Relaxed structures: InMnH3

The amount of Fe in InMnH3 was varied, by putting it in place of one Mn atom in cells of 35 and 20 atoms. In each cell the atoms and the lattice relaxed.

Fe substituting for Mn in InMnH3 (R3m), 25% Fe, spin-polarized, relaxed in PBEsol (VASP):
{"group": "R3m", "cell": {"a": 9.458, "c": 6.15}, "sites": [["Fe", "3a", 0, 0, 0.5195], ["H", "9b", 0.0877, 0.1753, 0.6571], ["H", "9b", 0.1518, 0.0759, 0.3247], ["H", "18c", 0.0922, 0.4053, 0.6402], ["In", "3a", 0, 0, 0.9791], ["In", "9b", 0.1667, 0.3334, 0.3012], ["Mn", "9b", 0.1669, 0.3338, 0.8502]]}
